Relaxed structures: Hf2Zr2N3

In Hf2Zr2N3, every Zr atom was replaced by Ti or V. Each began in the structure of Hf2Zr2N3, and the atoms and the lattice relaxed within its symmetry.

Hf2Ti2N3 (R3m), held on the lattice of Hf2Zr2N3, relaxed in PBEsol (VASP):
{"group": "R3m", "cell": {"a": 3.185, "c": 31.602}, "sites": [["Hf", "3a", 0, 0, 0.3744], ["Hf", "3a", 0, 0, 0.6229], ["N", "3a", 0, 0, 0.0014], ["N", "3a", 0, 0, 0.4996], ["N", "3a", 0, 0, 0.9129], ["Ti", "3a", 0, 0, 0.2047], ["Ti", "3a", 0, 0, 0.7992]]}
